YMn2PN (Cmcm)

The starting structure is a calculated one, made by putting other elements into a structure from the Materials Project or the Crystallography Open Database and relaxing it with the learned potential PET-OMat.

We optimised the atoms and lattice with plane-wave r2SCAN in our DFT code, keeping the symmetry. We then ran the hybrid HSE06 (our DFT code) on the result. For comparison we relaxed it with PBEsol (our DFT code).

Computing times, on virtual CPUs of a shared AMD EPYC server
Method | k-points | One run
r2SCAN (our DFT code) | 9×9×5 | 72 s on 2 CPUs
r2SCAN (VASP) | 9×9×5 | not given
PBEsol (our DFT code) | 9×9×5 | 74 s on 1 CPU
r2SCAN+rVV10 (our DFT code) | 9×9×5 | 76 s on 1 CPU
HSE12s (our DFT code) | 5×5×3 | 1.9 min on 2 CPUs
HSE06 (our DFT code) | 9×9×5 | 82 s on 16 CPUs
PBEsol+DMFT (w2dynamics) | 10×10×6 | not given
One run is the wall time to compute the 10-atom cell from scratch, at fixed geometry with those k-points, plus any analysis of its bands, orbitals and charges, which differs between methods. DMFT's k-points and times are for primitive cells, which can have fewer atoms, and one run covers its bands and all the iterations of its loop.

r2SCAN tends to overstate a metal's moments. The formation energy's elemental references include antiferromagnetic fcc Mn and orthorhombic P. HSE06 tends to make a metal's bands too wide and its moments too large, so a GGA is often nearer to measurement. Bulk YMn2PN was computed with parallel spins. At its relaxed geometry under PBEsol, one antiparallel start ends within 15 meV per magnetic atom, so the true order is left open. That test may not hold for r2SCAN, which finds much larger moments.

The crystal is orthorhombic (Cmcm). Its primitive cell in POSCAR format:
YMn2PN
1.0
1.7528 -5.5389 0
1.7528 5.5389 0
0 0 6.9042
N P Mn Y
2 2 4 2
Direct
0 0 0
0 0 0.5
0.2621 0.7379 0.25
0.7379 0.2621 0.75
0.8296 0.1704 0.0534
0.1704 0.8296 0.9466
0.1704 0.8296 0.5534
0.8296 0.1704 0.4466
0.5319 0.4681 0.25
0.4681 0.5319 0.75

At 0 K, PBEsol finds no imaginary vibration at the zone centre.

Formation energy (eV/atom): r2SCAN gives −1.064, PBEsol gives −1.139
Spin moment per atom (μB): r2SCAN gives 1.04, HSE06 gives 1.40, PBEsol gives 0.21
Volume per atom (Å³): r2SCAN gives 13.41, PBEsol gives 12.26
Bulk modulus (GPa): PBEsol gives 211

It has no band gap in r2SCAN, and the states at the Fermi level are mainly Mn d. It has none in HSE06 either. The machine-learned potential PET-OMat-S disagrees on the bulk modulus, giving 155 GPa. Dynamical mean-field theory (PBEsol+DMFT in w2dynamics; U = 6.8 eV and J = 0.76 eV on Mn d; a static U of 6 eV on N p and 2 eV on P p) describes the paramagnet at 600 K. Such results depend on U and J, and some true Mott insulators stay metals. The paramagnet is a bad metal, in which d electrons of Mn scatter too strongly to form quasiparticles, so it has no mass enhancement. It has unscreened d moments of up to 2.0 μB.